Relaxed structures: Hf2SnSiO8

Biaxial strain was applied to Hf2SnSiO8 in the (010) plane. Positive strain is tensile. Indices refer to the conventional cell of the ordered crystal (Cmm2). On the tetragonal axes of the simpler crystal in which Si and Sn aren't told apart, (010) is of the type {110}. The atoms and the rest of the lattice relaxed, so that the only stress is the imposed one.

Hf2SnSiO8 (Cmm2), -1.5% biaxial strain in the (010) plane, relaxed in PBE (VASP):
{"group": "Cmm2", "cell": {"a": 6.516, "b": 6.706, "c": 6.126}, "sites": [["Hf", "2a", 0, 0, 0.9969], ["Hf", "2b", 0, 0.5, 0.7375], ["O", "4d", 0.1835, 0, 0.2767], ["O", "4d", 0.1842, 0, 0.7176], ["O", "4e", 0, 0.2775, 0.5058], ["O", "4e", 0, 0.3068, 0.0019], ["Si", "2a", 0, 0, 0.4987], ["Sn", "2b", 0, 0.5, 0.263]]}

Hf2SnSiO8 (Cmm2), -0.75% biaxial strain in the (010) plane, relaxed in PBE (VASP):
{"group": "Cmm2", "cell": {"a": 6.566, "b": 6.683, "c": 6.173}, "sites": [["Hf", "2a", 0, 0, 0.9972], ["Hf", "2b", 0, 0.5, 0.7373], ["O", "4d", 0.1831, 0, 0.2764], ["O", "4d", 0.1841, 0, 0.7183], ["O", "4e", 0, 0.2779, 0.5056], ["O", "4e", 0, 0.3075, 0.0017], ["Si", "2a", 0, 0, 0.4989], ["Sn", "2b", 0, 0.5, 0.2627]]}

Hf2SnSiO8 (Cmm2), +0.75% biaxial strain in the (010) plane, relaxed in PBE (VASP):
{"group": "Cmm2", "cell": {"a": 6.639, "b": 6.665, "c": 6.266}, "sites": [["Hf", "2a", 0, 0, 0.0022], ["Hf", "2b", 0, 0.5, 0.2629], ["O", "4d", 0.1912, 0.5, 0.9987], ["O", "4d", 0.2213, 0.5, 0.4948], ["O", "4e", 0, 0.1824, 0.7243], ["O", "4e", 0, 0.1838, 0.2804], ["Si", "2a", 0, 0, 0.5006], ["Sn", "2b", 0, 0.5, 0.7378]]}

Hf2SnSiO8 (Cmm2), +1.5% biaxial strain in the (010) plane, relaxed in PBE (VASP):
{"group": "Cmm2", "cell": {"a": 6.617, "b": 6.715, "c": 6.312}, "sites": [["Hf", "2a", 0, 0, 0.002], ["Hf", "2b", 0, 0.5, 0.2629], ["O", "4d", 0.1907, 0.5, 0.9989], ["O", "4d", 0.2209, 0.5, 0.495], ["O", "4e", 0, 0.1821, 0.7247], ["O", "4e", 0, 0.1836, 0.2797], ["Si", "2a", 0, 0, 0.5004], ["Sn", "2b", 0, 0.5, 0.738]]}

Hf2SnSiO8 (Cmm2), +1.5% biaxial strain in the (010) plane, other dimensions held, relaxed in PBE (VASP):
{"group": "Cmm2", "cell": {"a": 6.661, "b": 6.715, "c": 6.312}, "sites": [["Hf", "2a", 0, 0, 0.0019], ["Hf", "2b", 0, 0.5, 0.2631], ["O", "4d", 0.191, 0.5, 0.9991], ["O", "4d", 0.2205, 0.5, 0.4947], ["O", "4e", 0, 0.1818, 0.7244], ["O", "4e", 0, 0.1834, 0.2799], ["Si", "2a", 0, 0, 0.5002], ["Sn", "2b", 0, 0.5, 0.7383]]}
